Relaxed structures: ZrCo3B2

In ZrCo3B2, every Co atom was replaced by Cr or Ag. Each began in the structure of ZrCo3B2, and the atoms and the lattice relaxed within its symmetry.

ZrAg3B2 (P6/mmm), held on the lattice of ZrCo3B2, relaxed in PBE (GPAW):
{"group": "P6/mmm", "cell": {"a": 4.866, "c": 3.034}, "sites": [["Ag", "3g", 0, 0.5, 0.5], ["B", "2c", "1/3", "2/3", 0], ["Zr", "1a", 0, 0, 0]]}
